Sr4Ga6O12S (I-43m)

Sr4Ga6O12S was modelled from Sr4Al6O12S (I-43m) by replacing Al by Ga.

Method
r2SCAN: meta-GGA DFT (VASP), gave the structure
HSE06: hybrid DFT (VASP), at the r2SCAN geometry
PBEsol: plane-wave DFT (VASP), relaxed for itself
SevenNet-l3i5: machine-learned potential, relaxed for itself

Computing times, on virtual CPUs of a shared Intel Xeon server
Method | k-points | One run
r2SCAN (VASP) | 3×3×3 | 7.1 min on 2 CPUs
PBEsol (VASP) | 3×3×3 | 5.1 min on 1 CPU
mBJ (VASP) | 3×3×3 | 12 min on 2 CPUs
SCAN+rVV10 (VASP) | 3×3×3 | 5.7 min on 8 CPUs
DD-RSH-CAM (VASP) | 2×2×2 | 6.9 min on 16 CPUs
HSE06 (VASP) | 2×2×2 | 6.2 min on 16 CPUs
SevenNet-l3i5 | n/a | 1.9 s on 1 CPU
One run is the wall time to compute the 23-atom cell from scratch, at fixed geometry with those k-points, plus any analysis of its bands, orbitals and charges, which differs between methods. One run of DD-RSH-CAM (VASP) leaves out the run for its permittivity.

The formation energy's elemental references include the S8 molecule.

Properties
Band gap (eV): r2SCAN gives 3.04, HSE06 gives 3.83, PBEsol gives 2.57
Formation energy (eV/atom): r2SCAN gives −2.433, PBEsol gives −2.269, SevenNet-l3i5 gives −2.211
Volume per atom (Å³): r2SCAN gives 18.72, PBEsol gives 18.49, SevenNet-l3i5 gives 19.05
Mean static permittivity: PBEsol gives 13.0
Bulk modulus (GPa): r2SCAN gives 83, PBEsol gives 81, SevenNet-l3i5 gives 77
Harmonic-mean electron mass (m_e): r2SCAN gives 0.411, PBEsol gives 0.405

In r2SCAN the gap is nearly direct; the valence edge is mainly S p; the conduction edge is mainly Ga s and O s. The hybrid DD-RSH-CAM in the program VASP disagrees on the band gap, giving 5.34 eV. mBJ in the program VASP disagrees on the band gap, giving 5.03 eV.

Stability
At 0 K, PBEsol finds it unstable, with imaginary vibration at the zone centre (down to 38i cm⁻¹).

Structure
The crystal is cubic, I-43m (No. 217), with a = 9.513 Å. Its sites are O 24g (0.069, 0.348, 0.348); Ga 12d (0, 1/4, 1/2); S 2a (0, 0, 0); Sr 8c (0.322, 0.322, 0.322). Sr has 3 O at 2.43 and 1 S at 2.93 Å; Ga has 4 O at 1.84 Å.